Tetragonal Sr2MnOsO6 from first principles

This crystal was modelled from Sr2FeOsO6 (I4/mmm) by rearranging the Fe and Os atoms into a pattern of space group P4/mmm, then replacing Fe by Mn.

We optimised the atoms and lattice with plane-wave PBE in VASP, keeping the symmetry. For comparison we relaxed it with the machine-learned potential PET-OMat-S.

Computing times, on virtual CPUs of a shared server
Method | k-points | One run
PBE (VASP) | 5×5×8 | 2.8 min on 8 CPUs
PET-OMat-S | n/a | under 1 s on 1 CPU
One run is the wall time to compute the 10-atom cell from scratch, at fixed geometry with those k-points, plus any analysis of its bands, orbitals and charges, which differs between methods.

A machine-learned potential finds that this structure, once disturbed, distorts and gains at least 20 meV per atom. PBE often misses the gap of magnetic compounds like this one. The formation energy's elemental references include antiferromagnetic fcc Mn. The spins were started parallel, and another order may lie lower.

Property | Method and value
Formation energy (eV/atom) | PBE gives −1.995
Spin moment per atom (μB) | PBE gives 0.27
Volume per atom (Å³) | PBE gives 12.23, PET-OMat-S gives 12.74
Bulk modulus (GPa) | PET-OMat-S gives 128

It has no band gap in PBE, and the states at the Fermi level are mainly Os d, O p and Mn d. PBE in the program Quantum ESPRESSO has no result, as it failed a test of convergence.

At 0 K, PET-OMat-S finds it unstable, with imaginary vibration at the zone centre (down to 119i cm⁻¹).

The crystal is tetragonal (P4/mmm). Its primitive cell in JSON:
{"lattice_angstrom": [[2.8041, 1.6189, 4.579], [-2.8041, 4.8568, 0.0], [-2.7505, -1.588, 2.2457]], "species": ["O", "O", "O", "O", "O", "O", "Mn", "Os", "Sr", "Sr"], "fractional": [[0.746, 0.746, 0.0], [0.245, 0.245, 0.0], [0.245, 0.746, 0.0], [0.746, 0.245, 0.0], [0.9955, 0.9955, 0.5], [0.4955, 0.4955, 0.5], [0.9955, 0.9955, 0.0], [0.4955, 0.4955, 0.0], [0.9955, 0.4955, 0.5], [0.4955, 0.9955, 0.5]]}